Relaxed structures from a DFT study of Ga on Y's site in Y2O3 (Ia-3)

They can include metastable forms and reference structures, such as a clean host or a free molecule. Learned potentials proposed many of the starting structures, and made any amorphous part.

A periodic cell (GaO48Y31), relaxed in r2SCAN:
80
Lattice="0 0 -10.6087 0 10.6087 0 10.6087 0 0" pbc="T T T"
Ga 0.007 0.002 -10.606
Y 5.306 -0.001 -10.602
Y 8.01 2.244 -10.581
Y 2.632 2.976 -10.579
Y 0.004 5.306 -10.601
Y 5.307 5.304 -10.601
O 9.224 9.293 -9.706
O 3.841 1.387 -9.559
O 6.824 3.915 -9.565
O 1.496 6.72 -9.572
O 9.718 1.38 -9.294
O 1.046 3.839 -9.215
O 6.357 6.816 -9.235
O 4.221 9.12 -9.231
O 1.313 9.717 -9.221
O 6.721 1.03 -9.111
O 3.928 4.261 -9.101
O 9.238 6.387 -9.115
Y 0.025 8.009 -8.36
Y 5.326 2.656 -8.3
Y 2.978 0.023 -7.971
Y 7.621 5.315 -7.959
Y 8.367 10.583 -8.003
Y 2.306 5.324 -7.947
Y 0.026 2.628 -7.628
Y 5.295 7.965 -7.613
O 1.39 1.042 -6.763
O 9.245 4.253 -6.811
O 3.924 6.357 -6.783
O 6.695 9.569 -6.816
O 4.264 1.501 -6.678
O 6.358 3.817 -6.68
O 1.04 6.821 -6.687
O 9.58 9.114 -6.711
O 9.126 1.371 -6.382
O 6.793 6.686 -6.35
O 1.502 3.925 -6.342
O 3.794 9.241 -6.348
Y 5.306 -0.001 -5.299
Y 2.659 2.304 -5.28
Y 7.968 2.989 -5.31
Y 0.002 5.304 -5.298
Y 5.307 5.305 -5.296
Y 2.645 7.62 -5.286
Y 7.954 8.304 -5.317
Y 0.003 10.608 -5.298
O 9.112 6.683 -4.255
O 6.817 1.367 -4.248
O 3.819 3.923 -4.246
O 1.489 9.236 -4.212
O 1.034 1.494 -3.884
O 9.572 3.788 -3.909
O 4.253 6.792 -3.915
O 6.35 9.108 -3.92
O 3.919 1.039 -3.781
O 6.689 4.252 -3.812
O 1.368 6.355 -3.785
O 9.224 9.565 -3.833
Y 5.317 2.644 -2.983
Y 10.586 7.979 -2.967
Y 8.305 5.286 -2.651
Y 2.247 0.024 -2.595
Y 2.992 5.293 -2.636
Y 7.636 10.585 -2.625
Y 5.288 7.953 -2.297
Y 10.588 2.601 -2.239
O 1.374 4.222 -1.481
O 6.684 6.347 -1.494
O 3.891 9.578 -1.488
O 9.299 0.895 -1.378
O 6.389 1.486 -1.366
O 4.256 3.792 -1.36
O 9.567 6.768 -1.38
O 0.893 9.232 -1.304
O 9.12 3.892 -1.025
O 3.79 6.693 -1.031
O 6.771 9.222 -1.038
O 1.383 1.313 -0.886
Y 7.98 7.635 -0.017
Y 2.603 8.365 -0.017

A periodic cell (GaO48Y31, charge +2), relaxed in r2SCAN:
80
Lattice="0 0 -10.6087 0 10.6087 0 10.6087 0 0" pbc="T T T"
Y 5.334 0.007 -10.595
Y 7.98 2.276 -10.594
Y 2.678 2.98 -10.56
Y 0.029 5.289 -10.587
Y 7.989 7.663 -10.59
Y 2.833 8.213 -10.485
Ga 0.154 0.181 -10.336
O 3.849 1.362 -9.558
O 6.861 3.88 -9.575
O 1.523 6.699 -9.555
O 9.136 9.205 -9.478
O 1.35 9.655 -9.417
O 9.719 1.393 -9.342
O 1.07 3.819 -9.213
O 6.361 6.782 -9.232
O 4.285 9.091 -9.188
O 6.735 1.028 -9.127
O 3.961 4.248 -9.103
O 9.264 6.338 -9.119
Y 5.345 2.64 -8.29
Y 0.001 7.964 -8.337
Y 3.014 0.018 -7.953
Y 7.642 5.29 -7.959
Y 8.338 10.562 -7.957
Y 2.337 5.306 -7.931
Y 0.04 2.646 -7.613
Y 5.332 7.916 -7.579
O 1.4 1.008 -6.81
O 9.262 4.239 -6.81
O 3.933 6.346 -6.756
O 6.699 9.549 -6.807
O 4.273 1.463 -6.699
O 6.376 3.789 -6.679
O 1.065 6.814 -6.67
O 9.633 9.11 -6.673
O 9.163 1.369 -6.374
O 1.512 3.906 -6.351
O 6.816 6.65 -6.353
O 3.78 9.232 -6.334
Y 7.955 8.288 -5.357
Y 0.005 0.01 -5.293
Y 2.697 2.317 -5.323
Y 7.986 2.971 -5.308
Y 0.023 5.291 -5.323
Y 5.33 5.281 -5.296
Y 2.657 7.612 -5.256
Y 5.325 10.59 -5.316
O 6.822 1.337 -4.265
O 3.848 3.897 -4.252
O 9.127 6.681 -4.256
O 1.488 9.233 -4.019
O 1.113 1.527 -3.914
O 9.602 3.807 -3.927
O 4.258 6.761 -3.91
O 6.327 9.07 -3.941
O 9.185 9.542 -3.924
O 3.955 1.031 -3.782
O 6.727 4.242 -3.803
O 1.356 6.343 -3.779
Y 10.481 7.926 -3.069
Y 5.366 2.643 -2.992
Y 3.022 5.27 -2.652
Y 7.589 10.489 -2.679
Y 2.367 0.12 -2.65
Y 8.318 5.274 -2.644
Y 0.089 2.718 -2.33
Y 5.3 7.91 -2.305
O 9.314 1.021 -1.71
O 1.432 4.23 -1.464
O 6.727 6.338 -1.497
O 6.427 1.453 -1.375
O 4.286 3.756 -1.367
O 9.653 6.844 -1.357
O 3.778 9.505 -1.437
O 9.808 10.262 -1.317
O 9.156 3.87 -1.055
O 3.852 6.636 -1.02
O 6.718 9.197 -1.041
O 1.389 1.258 -0.879
Y 5.367 5.259 -0.008

A periodic cell (GaO48Y31, charge +4), relaxed in r2SCAN:
80
Lattice="0 0 -10.6087 0 10.6087 0 10.6087 0 0" pbc="T T T"
Y 5.329 0.008 -10.595
Y 7.967 2.312 -10.571
Y 2.677 2.966 -10.556
Y 0.035 5.295 -10.592
Y 2.844 8.21 -10.487
Ga 0.206 0.205 -10.264
O 3.848 1.363 -9.56
O 6.851 3.899 -9.567
O 1.53 6.69 -9.554
O 9.21 9.281 -9.56
O 1.377 9.649 -9.383
O 9.72 1.41 -9.326
O 1.067 3.813 -9.22
O 6.373 6.794 -9.243
O 4.297 9.096 -9.191
O 6.734 1.041 -9.12
O 3.953 4.246 -9.114
O 9.261 6.4 -9.117
Y 5.334 2.649 -8.283
Y 0.057 7.955 -8.325
Y 7.644 5.301 -7.953
Y 3.022 0.02 -7.95
Y 8.32 0.001 -7.94
Y 2.349 5.297 -7.939
Y 0.049 2.651 -7.607
Y 5.325 7.922 -7.584
O 1.4 1.006 -6.804
O 9.264 4.243 -6.822
O 3.935 6.343 -6.761
O 6.707 9.551 -6.813
O 4.273 1.47 -6.696
O 6.383 3.8 -6.682
O 1.067 6.819 -6.675
O 9.612 9.107 -6.716
O 9.164 1.366 -6.371
O 1.519 3.908 -6.352
O 6.812 6.656 -6.357
O 3.788 9.23 -6.339
Y 7.946 8.279 -5.354
Y 0.027 0.009 -5.289
Y 2.695 2.312 -5.318
Y 7.983 2.971 -5.313
Y 0.021 5.277 -5.322
Y 5.33 5.281 -5.298
Y 2.669 7.616 -5.253
Y 5.314 10.593 -5.329
O 6.823 1.336 -4.272
O 9.125 6.666 -4.272
O 3.851 3.895 -4.247
O 6.323 9.067 -3.952
O 1.492 9.225 -4.022
O 1.097 1.511 -3.906
O 9.601 3.792 -3.926
O 4.255 6.754 -3.915
O 9.201 9.539 -3.901
O 3.958 1.032 -3.789
O 6.725 4.235 -3.805
O 1.364 6.324 -3.795
Y 10.499 7.882 -3.093
Y 5.361 2.639 -2.995
Y 2.386 0.105 -2.66
Y 3.017 5.268 -2.656
Y 7.551 10.483 -2.708
Y 8.317 5.266 -2.648
Y 0.082 2.712 -2.319
Y 5.287 7.907 -2.316
O 9.267 0.987 -1.638
O 1.427 4.212 -1.47
O 6.73 6.343 -1.498
O 6.438 1.462 -1.376
O 4.281 3.745 -1.368
O 9.653 6.836 -1.368
O 3.788 9.5 -1.436
O 9.684 10.283 -1.209
O 9.164 3.866 -1.054
O 3.853 6.628 -1.028
O 6.722 9.197 -1.047
O 1.357 1.219 -0.879
Y 5.356 5.259 -0.013
Y 7.976 7.644 -0.026

A periodic cell (GaO48Y31, charge -2), relaxed in r2SCAN:
80
Lattice="0 0 -10.6087 0 10.6087 0 10.6087 0 0" pbc="T T T"
Y 5.312 0.006 -10.602
Y 0.006 5.311 -10.603
Y 5.31 5.309 -10.602
Y 7.966 7.622 -10.581
Y 2.644 8.297 -10.572
O 3.803 1.385 -9.552
O 6.784 3.931 -9.567
O 1.501 6.645 -9.567
O 8.949 9.124 -9.368
O 1.056 3.803 -9.224
O 6.346 6.781 -9.217
O 4.328 9.129 -9.215
O 6.646 1.043 -9.107
O 9.398 1.654 -9.124
O 3.938 4.272 -9.103
O 9.229 6.293 -9.116
O 1.49 9.391 -8.947
Y 5.305 2.649 -8.302
Y 10.586 7.978 -8.286
Y 8.296 0.035 -7.964
Y 2.305 5.305 -7.961
Y 7.617 5.287 -7.961
Y 2.997 10.593 -7.956
Y 10.594 2.653 -7.612
Y 5.335 7.973 -7.605
O 1.385 1.058 -6.806
O 9.228 4.272 -6.771
O 3.94 6.351 -6.801
O 6.69 9.58 -6.769
O 4.272 1.506 -6.67
O 6.351 3.809 -6.668
O 1.04 6.784 -6.679
O 9.581 9.121 -6.631
O 9.128 1.393 -6.283
O 1.505 3.938 -6.337
O 6.813 6.682 -6.339
O 3.84 9.228 -6.337
Y 0.006 0.007 -5.298
Y 5.309 0.007 -5.298
Y 2.648 2.306 -5.303
Y 7.972 3.004 -5.275
Y 0.007 5.31 -5.3
Y 5.31 5.311 -5.298
Y 2.648 7.617 -5.323
Y 7.973 8.315 -5.291
O 6.781 1.393 -4.261
O 3.809 3.941 -4.258
O 9.116 6.681 -4.262
O 1.494 9.23 -4.317
O 1.041 1.502 -3.963
O 9.579 3.84 -3.92
O 4.269 6.814 -3.928
O 6.348 9.117 -3.927
O 3.931 1.042 -3.824
O 6.681 4.27 -3.796
O 1.392 6.347 -3.829
O 9.236 9.566 -3.79
Y 5.287 2.649 -2.992
Y 0.028 7.967 -2.988
Y 7.622 0.028 -2.642
Y 3.004 5.335 -2.637
Y 8.314 5.318 -2.636
Y 2.322 10.586 -2.631
Y 0.035 2.645 -2.313
Y 5.317 7.974 -2.293
O 9.127 1.237 -1.654
O 1.392 4.326 -1.481
O 6.681 6.348 -1.493
O 1.243 8.948 -1.487
O 3.978 9.582 -1.488
O 6.294 1.495 -1.379
O 4.271 3.839 -1.381
O 9.565 6.819 -1.373
O 1.655 1.487 -1.213
O 9.12 3.977 -1.029
O 3.839 6.69 -1.029
O 6.819 9.236 -1.043
Ga 10.599 0.006 -0.004
Y 7.977 2.324 -0.022
Y 2.652 2.997 -0.015

A periodic cell (GaO48Y31, charge -1, atomic moments summing to 0.8 μB), relaxed in r2SCAN:
80
Lattice="0 0 -10.6087 0 10.6087 0 10.6087 0 0" pbc="T T T"
Ga 0.003 0.001 -10.601
Y 5.306 0 -10.602
Y 7.997 2.277 -10.601
Y 2.639 2.981 -10.601
Y 0.002 5.304 -10.602
Y 5.306 5.304 -10.602
Y 7.974 7.627 -10.604
Y 2.616 8.331 -10.605
O 3.824 1.383 -9.555
O 6.802 3.921 -9.563
O 1.494 6.685 -9.568
O 9.115 9.23 -9.565
O 9.574 1.496 -9.224
O 1.05 3.822 -9.22
O 6.353 6.797 -9.227
O 4.267 9.123 -9.223
O 6.687 1.035 -9.111
O 3.932 4.262 -9.103
O 9.232 6.344 -9.116
O 1.38 9.573 -9.108
Y 5.315 2.649 -8.3
Y 0.004 7.995 -8.325
Y 2.984 0.002 -7.966
Y 2.304 5.313 -7.954
Y 7.619 5.301 -7.96
Y 8.334 10.607 -7.988
Y 0.004 2.637 -7.621
Y 5.31 7.966 -7.611
O 1.385 1.048 -6.781
O 9.236 4.258 -6.79
O 3.93 6.351 -6.792
O 6.689 9.569 -6.794
O 4.264 1.5 -6.672
O 6.353 3.811 -6.674
O 1.041 6.8 -6.681
O 9.576 9.117 -6.679
O 9.125 1.379 -6.338
O 1.503 3.93 -6.34
O 6.8 6.681 -6.345
O 3.814 9.233 -6.344
Y 0.002 0 -5.299
Y 5.307 0 -5.299
Y 2.651 2.302 -5.289
Y 7.968 2.991 -5.294
Y 0.002 5.304 -5.298
Y 5.307 5.305 -5.298
Y 2.645 7.617 -5.302
Y 7.962 8.306 -5.307
O 6.799 1.375 -4.252
O 3.813 3.928 -4.252
O 9.111 6.678 -4.256
O 1.488 9.229 -4.259
O 1.037 1.492 -3.917
O 9.571 3.808 -3.915
O 4.259 6.797 -3.921
O 6.349 9.109 -3.924
O 3.924 1.039 -3.802
O 6.683 4.257 -3.805
O 1.377 6.351 -3.805
O 9.228 9.561 -3.816
Y 5.302 2.643 -2.985
Y 0 7.972 -2.976
Y 2.279 0.001 -2.608
Y 2.993 5.308 -2.637
Y 8.308 5.296 -2.643
Y 7.63 10.607 -2.631
Y 0.001 2.614 -2.271
Y 5.298 7.96 -2.297
O 9.232 1.038 -1.49
O 1.381 4.264 -1.48
O 6.681 6.347 -1.493
O 3.926 9.574 -1.485
O 6.346 1.486 -1.373
O 4.26 3.812 -1.369
O 9.563 6.787 -1.377
O 1.04 9.111 -1.373
O 1.497 1.377 -1.03
O 9.119 3.924 -1.029
O 3.811 6.687 -1.033
O 6.789 9.226 -1.041

A periodic cell (GaO48Y31, charge +3, atomic moments summing to 0.9 μB), relaxed in r2SCAN:
80
Lattice="0 0 -10.6087 0 10.6087 0 10.6087 0 0" pbc="T T T"
Y 5.331 0.014 -10.597
Y 7.967 2.299 -10.569
Y 2.698 2.998 -10.562
Y 0.029 5.288 -10.588
Y 2.85 8.209 -10.482
Ga 0.292 0.294 -10.271
O 3.843 1.368 -9.559
O 6.858 3.894 -9.569
O 1.524 6.7 -9.558
O 9.104 9.221 -9.514
O 1.355 9.655 -9.39
O 9.735 1.396 -9.316
O 1.071 3.816 -9.22
O 6.359 6.787 -9.239
O 4.294 9.104 -9.186
O 6.733 1.041 -9.119
O 3.958 4.253 -9.108
O 9.261 6.386 -9.12
Y 5.338 2.655 -8.284
Y 0.042 7.946 -8.321
Y 7.64 5.304 -7.951
Y 3.03 0.024 -7.938
Y 8.314 0.011 -7.916
Y 2.345 5.304 -7.933
Y 0.05 2.662 -7.598
Y 5.327 7.919 -7.579
O 1.401 1.007 -6.804
O 9.264 4.247 -6.815
O 3.932 6.348 -6.76
O 6.703 9.557 -6.807
O 4.274 1.474 -6.696
O 6.378 3.802 -6.682
O 1.064 6.822 -6.678
O 9.609 9.118 -6.718
O 9.17 1.376 -6.36
O 1.52 3.912 -6.351
O 6.816 6.664 -6.353
O 3.788 9.236 -6.329
Y 7.952 8.288 -5.351
Y 0.019 0.007 -5.288
Y 2.697 2.323 -5.318
Y 7.982 2.982 -5.312
Y 0.026 5.284 -5.326
Y 5.329 5.286 -5.298
Y 2.669 7.61 -5.259
Y 5.326 10.598 -5.325
O 6.826 1.34 -4.268
O 3.853 3.897 -4.253
O 9.127 6.672 -4.267
O 1.497 9.226 -4.016
O 1.102 1.513 -3.906
O 9.607 3.796 -3.924
O 4.257 6.761 -3.912
O 6.327 9.073 -3.945
O 9.204 9.547 -3.885
O 3.965 1.037 -3.791
O 6.729 4.243 -3.809
O 1.363 6.329 -3.794
Y 10.498 7.885 -3.089
Y 5.37 2.653 -2.992
Y 2.398 0.112 -2.672
Y 3.024 5.266 -2.66
Y 8.316 5.262 -2.654
Y 7.555 10.493 -2.701
Y 0.082 2.714 -2.325
Y 5.29 7.907 -2.314
O 9.296 0.946 -1.587
O 1.419 4.219 -1.476
O 6.718 6.329 -1.51
O 6.444 1.462 -1.373
O 4.288 3.76 -1.369
O 9.651 6.831 -1.368
O 3.783 9.507 -1.433
O 9.161 3.854 -1.056
O 9.752 10.249 -1.127
O 3.85 6.636 -1.024
O 6.72 9.196 -1.048
O 1.403 1.255 -0.892
Y 5.358 5.26 -0.008
Y 7.946 7.61 -0.03

A periodic cell (GaO48Y31), relaxed in r2SCAN:
80
Lattice="0 0 -10.6087 0 10.6087 0 10.6087 0 0" pbc="T T T"
Y 0.032 0.024 -10.589
Y 2.64 2.957 -10.569
Y 5.306 5.29 -10.603
Y 7.96 7.615 -10.603
Y 2.682 8.305 -10.601
Y 5.27 10.579 -10.567
O 6.793 3.917 -9.567
O 1.5 6.694 -9.563
O 9.162 9.238 -9.565
O 3.622 1.213 -9.309
O 4.346 9.001 -9.348
O 9.565 1.5 -9.226
O 1.042 3.816 -9.234
O 6.361 6.783 -9.227
O 6.666 1.036 -9.112
O 3.922 4.223 -9.106
O 9.248 6.363 -9.108
O 1.497 9.634 -9.027
Y 5.28 2.617 -8.257
Y 0.032 7.969 -8.298
Ga 2.815 0 -7.96
Y 8.309 0 -7.959
Y 2.313 5.305 -7.96
Y 7.614 5.305 -7.96
Y 5.279 7.992 -7.663
Y 0.03 2.64 -7.62
O 1.499 0.977 -6.891
O 9.247 4.247 -6.809
O 3.92 6.387 -6.811
O 6.665 9.573 -6.806
O 6.363 3.826 -6.693
O 1.043 6.793 -6.684
O 9.565 9.11 -6.692
O 4.348 1.61 -6.569
O 3.623 9.398 -6.608
O 9.162 1.371 -6.351
O 1.5 3.916 -6.356
O 6.792 6.692 -6.353
Y 5.266 0.029 -5.351
Y 2.682 2.304 -5.317
Y 7.96 2.994 -5.314
Y -0.001 5.3 -5.308
Y 5.305 5.317 -5.316
Y 2.639 7.652 -5.346
Y 7.942 8.306 -5.31
Y 0.033 10.587 -5.328
O 6.788 1.369 -4.284
O 3.809 3.938 -4.252
O 9.116 6.687 -4.263
O 1.502 9.227 -4.257
O 1.033 1.488 -3.956
O 4.25 6.834 -3.956
O 9.567 3.811 -3.928
O 6.331 9.121 -3.936
O 3.919 1.033 -3.798
O 6.682 4.264 -3.82
O 1.388 6.359 -3.832
O 9.239 9.577 -3.826
Y 5.301 2.647 -3.003
Y -0.001 7.96 -2.995
Y 2.302 -0.001 -2.656
Y 7.598 0.001 -2.654
Y 2.993 5.305 -2.653
Y 8.299 5.303 -2.654
Y 10.605 2.647 -2.313
Y 5.298 7.963 -2.307
O 9.24 1.03 -1.483
O 1.388 4.248 -1.479
O 6.682 6.347 -1.492
O 3.919 9.578 -1.508
O 6.329 1.487 -1.374
O 4.249 3.774 -1.353
O 9.565 6.798 -1.381
O 1.033 9.122 -1.352
O 1.504 1.381 -1.053
O 3.811 6.672 -1.055
O 9.117 3.922 -1.043
O 6.788 9.239 -1.026
Y 7.942 2.3 -0.001
Y 0.001 5.31 -0.002

A periodic cell (GaO48Y31, charge +2), relaxed in r2SCAN:
80
Lattice="0 0 -10.6087 0 10.6087 0 10.6087 0 0" pbc="T T T"
Y 5.306 0.048 -10.581
Y 7.95 2.319 -10.592
Y 2.616 3.003 -10.593
Y 5.305 5.285 -10.593
Y 10.602 5.315 -10.593
Y 7.982 7.617 -10.597
O 9.157 9.238 -9.553
O 3.642 1.29 -9.457
O 6.776 3.903 -9.539
O 1.48 6.723 -9.536
O 9.546 1.504 -9.221
O 1.038 3.833 -9.216
O 6.372 6.778 -9.22
O 6.65 1.033 -9.079
O 3.92 4.241 -9.086
O 9.242 6.366 -9.082
O 4.249 9.006 -9.092
O 1.464 9.742 -9.113
Y 0.02 7.987 -8.277
Y 5.264 2.623 -8.248
Ga 2.686 0.326 -8.126
Y 7.647 5.248 -7.958
Y 2.31 5.309 -7.946
Y 8.309 10.602 -7.949
O 3.791 9.406 -7.694
Y -0.001 2.657 -7.621
Y 5.462 7.82 -7.577
O 1.432 0.997 -6.903
O 9.232 4.229 -6.788
O 6.678 9.523 -6.759
O 4.18 1.398 -6.69
O 6.326 3.759 -6.652
O 3.942 6.414 -6.744
O 1.031 6.777 -6.663
O 9.566 9.11 -6.664
O 9.142 1.362 -6.332
O 1.501 3.91 -6.345
O 6.853 6.617 -6.314
Y 5.412 0.108 -5.304
Y 2.669 2.296 -5.305
Y 7.981 2.994 -5.284
Y 5.32 5.274 -5.257
Y 10.585 5.274 -5.303
Y 7.979 8.287 -5.268
Y 0.017 10.589 -5.313
Y 2.578 7.49 -5.238
O 6.806 1.368 -4.259
O 1.602 9.227 -4.323
O 3.814 3.909 -4.237
O 9.133 6.678 -4.234
O 1.06 1.473 -3.951
O 9.566 3.81 -3.915
O 4.254 6.8 -3.904
O 6.32 9.137 -3.923
O 3.966 1.01 -3.816
O 6.684 4.242 -3.78
O 1.394 6.331 -3.818
O 9.258 9.567 -3.799
Y 5.299 2.659 -2.963
Y 10.604 7.948 -2.982
Y 2.332 0.009 -2.644
Y 3.011 5.291 -2.606
Y 8.297 5.304 -2.628
Y 7.617 10.593 -2.614
Y -0.001 2.656 -2.312
Y 5.293 7.964 -2.273
O 9.216 1.059 -1.491
O 1.377 4.272 -1.475
O 6.678 6.361 -1.473
O 9.576 6.814 -1.369
O 1.034 9.125 -1.385
O 3.919 9.572 -1.385
O 6.315 1.471 -1.345
O 4.253 3.793 -1.347
O 1.496 1.394 -1.067
O 9.116 3.932 -1.02
O 3.803 6.696 -1.002
O 6.769 9.249 -0.983
Y 10.606 0.041 -0.007
Y 2.578 8.314 -0.003

A periodic cell (GaO48Y31, charge +4), relaxed in r2SCAN:
80
Lattice="0 0 -10.6087 0 10.6087 0 10.6087 0 0" pbc="T T T"
O 6.79 3.951 -9.568
O 9.138 9.242 -9.554
O 3.687 1.347 -9.472
O 1.46 6.735 -9.546
O 9.537 1.514 -9.256
O 1.007 3.872 -9.265
O 6.303 6.849 -9.238
O 4.173 9.163 -9.195
O 6.663 1.048 -9.137
O 3.899 4.267 -9.136
O 9.203 6.37 -9.104
O 1.385 9.747 -9.045
Ga 2.999 10.492 -8.614
Y 5.298 2.683 -8.383
Y 10.591 7.961 -8.272
Y 8.306 0.012 -7.97
Y 2.294 5.311 -7.972
Y 7.577 5.358 -7.991
Y 10.447 2.827 -7.718
Y 5.309 7.955 -7.649
O 9.149 4.3 -6.82
O 3.884 6.452 -6.791
O 6.625 9.585 -6.802
O 6.277 3.77 -6.692
O 0.998 6.739 -6.672
O 9.537 9.124 -6.658
O 2.99 10.56 -6.668
O 4.42 1.748 -6.54
O 9.276 1.4 -6.382
O 1.438 3.759 -6.424
O 6.749 6.685 -6.369
O 3.674 9.369 -6.269
Y 7.955 2.995 -5.291
Y 5.269 5.346 -5.295
Y 10.563 5.282 -5.292
Y 7.921 8.268 -5.305
Y 5.394 0.09 -5.246
Y 2.708 2.39 -5.197
Y 2.54 7.547 -5.245
Y 10.509 10.527 -5.184
O 6.844 1.381 -4.253
O 9.097 6.671 -4.268
O 1.456 9.206 -4.255
O 3.786 3.955 -4.237
O 1.053 1.476 -4.016
O 9.536 3.798 -3.943
O 6.664 4.263 -3.852
O 4.216 6.817 -3.932
O 6.332 9.141 -3.937
O 3.958 1.07 -3.782
O 1.347 6.314 -3.812
O 9.207 9.55 -3.794
Y 5.316 2.687 -2.954
Y 10.577 7.928 -2.968
Y 8.263 5.308 -2.651
Y 2.321 10.601 -2.658
Y 2.986 5.317 -2.624
Y 7.611 10.606 -2.628
Y 10.596 2.664 -2.342
Y 5.286 7.964 -2.325
O 9.229 1.058 -1.521
O 1.358 4.273 -1.505
O 6.655 6.364 -1.502
O 3.915 9.568 -1.471
O 6.336 1.493 -1.375
O 4.238 3.814 -1.366
O 9.527 6.811 -1.378
O 1.027 9.108 -1.363
O 1.493 1.384 -1.074
O 9.11 3.936 -1.059
O 3.789 6.696 -1.044
O 6.78 9.248 -1.034
Y 5.347 0.001 -0.05
Y 2.616 8.254 -0.066
Y 10.572 0.031 -0.043
Y 7.954 2.333 -0.027
Y 2.594 3.029 -0.022
Y 5.282 5.326 -0.021
Y 10.584 5.343 -0.03
Y 7.945 7.634 -0.009

A periodic cell (GaO48Y31, charge -2), relaxed in r2SCAN:
80
Lattice="0 0 -10.6087 0 10.6087 0 10.6087 0 0" pbc="T T T"
Y 7.952 2.293 -10.604
Y 5.302 5.316 -10.591
Y 7.95 7.603 -10.605
Y 2.672 8.301 -10.586
Y 5.3 10.579 -10.573
O 4.021 1.544 -9.842
O 6.803 3.916 -9.573
O 1.5 6.654 -9.573
O 9.088 9.22 -9.564
O 4.4 8.918 -9.372
O 9.58 1.49 -9.232
O 1.04 3.809 -9.229
O 6.392 6.762 -9.217
O 1.298 9.475 -9.192
O 6.721 1.024 -9.107
O 3.922 4.291 -9.111
O 9.244 6.329 -9.127
Y 5.283 2.607 -8.322
Y 10.607 7.944 -8.305
Y 2.307 5.302 -7.955
Y 7.607 5.302 -7.956
Y 8.317 10.606 -7.954
Ga 2.824 10.579 -7.949
Y 0.002 2.656 -7.603
Y 5.284 7.996 -7.592
O 9.246 4.275 -6.785
O 3.922 6.321 -6.799
O 6.716 9.578 -6.803
O 1.297 1.124 -6.707
O 6.394 3.849 -6.696
O 1.039 6.795 -6.68
O 9.577 9.112 -6.675
O 4.418 1.707 -6.523
O 9.088 1.383 -6.345
O 1.502 3.948 -6.338
O 6.801 6.691 -6.339
O 3.985 9.094 -6.115
Y 0.006 0.015 -5.296
Y 5.298 0.031 -5.342
Y 2.673 2.301 -5.324
Y 7.947 3.001 -5.309
Y 0.007 5.306 -5.301
Y 5.301 5.288 -5.322
Y 2.676 7.605 -5.295
Y 7.95 8.31 -5.303
O 9.111 6.679 -4.26
O 1.485 9.225 -4.264
O 6.827 1.393 -4.235
O 3.81 3.935 -4.247
O 1.038 1.482 -3.89
O 9.566 3.813 -3.921
O 4.276 6.768 -3.913
O 6.378 9.12 -3.917
O 3.927 1.044 -3.782
O 6.683 4.264 -3.811
O 1.372 6.346 -3.797
O 9.235 9.559 -3.804
Y 5.306 2.64 -2.987
Y 0.003 7.963 -3.001
Y 3.008 5.304 -2.653
Y 8.301 5.301 -2.651
Y 7.612 10.607 -2.652
Y 2.31 10.607 -2.649
Y 0.004 2.641 -2.3
Y 5.308 7.965 -2.315
O 9.237 1.042 -1.495
O 1.371 4.264 -1.509
O 6.684 6.341 -1.492
O 3.927 9.557 -1.518
O 6.384 1.486 -1.388
O 4.278 3.846 -1.395
O 9.567 6.79 -1.381
O 1.039 9.121 -1.407
O 3.812 6.673 -1.056
O 6.828 9.211 -1.069
O 1.484 1.38 -1.033
O 9.111 3.924 -1.043
Y 2.677 3.006 -0.012
Y 0.006 5.296 0
Y 0.008 10.59 0

A periodic cell (GaO48Y31, charge -1, atomic moments summing to 0.8 μB), relaxed in r2SCAN:
80
Lattice="0 0 -10.6087 0 10.6087 0 10.6087 0 0" pbc="T T T"
Y 2.637 2.983 -10.604
Y 5.294 5.309 -10.585
Y 7.94 7.614 -10.592
Y 2.681 8.304 -10.607
Y 5.256 10.575 -10.556
O 6.783 3.917 -9.572
O 1.486 6.704 -9.573
O 9.144 9.235 -9.578
O 3.681 1.318 -9.498
O 4.373 8.931 -9.366
O 9.555 1.51 -9.248
O 1.027 3.826 -9.243
O 6.374 6.764 -9.209
O 6.668 1.033 -9.115
O 3.905 4.242 -9.116
O 9.248 6.358 -9.104
O 1.423 9.665 -9.12
Y 5.268 2.616 -8.273
Y 0.028 7.972 -8.304
Ga 2.709 0.102 -8.1
Y 8.308 0.002 -7.968
Y 2.304 5.308 -7.96
Y 7.606 5.309 -7.953
Y 10.607 2.664 -7.634
Y 5.265 7.996 -7.592
O 1.429 1.034 -6.918
O 9.239 4.265 -6.797
O 3.918 6.295 -6.8
O 6.724 9.579 -6.811
O 6.379 3.827 -6.702
O 1.034 6.793 -6.688
O 9.582 9.113 -6.701
O 4.39 1.671 -6.537
O 9.145 1.379 -6.358
O 1.489 3.918 -6.358
O 6.796 6.685 -6.33
O 4.001 9.061 -6.084
Y 5.288 0.01 -5.34
Y 2.687 2.3 -5.334
Y 7.953 2.986 -5.312
Y 0.001 5.303 -5.305
Y 5.305 5.288 -5.312
Y 2.677 7.588 -5.287
Y 7.947 8.311 -5.309
Y 0.03 10.585 -5.34
O 3.802 3.918 -4.25
O 9.114 6.687 -4.264
O 1.481 9.209 -4.265
O 6.825 1.383 -4.24
O 1.029 1.483 -3.967
O 9.559 3.816 -3.931
O 4.274 6.747 -3.896
O 6.379 9.109 -3.902
O 3.918 1.04 -3.787
O 6.686 4.256 -3.811
O 1.368 6.323 -3.787
O 9.246 9.583 -3.828
Y 5.301 2.634 -2.999
Y 10.604 7.957 -3
Y 8.29 5.309 -2.654
Y 2.304 10.604 -2.676
Y 2.999 5.285 -2.644
Y 7.603 10.601 -2.648
Y 10.6 2.654 -2.331
Y 5.302 7.957 -2.311
O 9.222 1.053 -1.5
O 1.366 4.253 -1.491
O 6.678 6.34 -1.484
O 3.912 9.57 -1.518
O 6.321 1.477 -1.368
O 4.259 3.79 -1.363
O 9.551 6.806 -1.378
O 1.026 9.121 -1.378
O 1.48 1.386 -1.075
O 9.107 3.926 -1.045
O 3.8 6.668 -1.045
O 6.793 9.229 -1.024
Y 10.607 0.021 -0.024
Y 7.922 2.309 -0.007
Y 10.599 5.316 -0.011
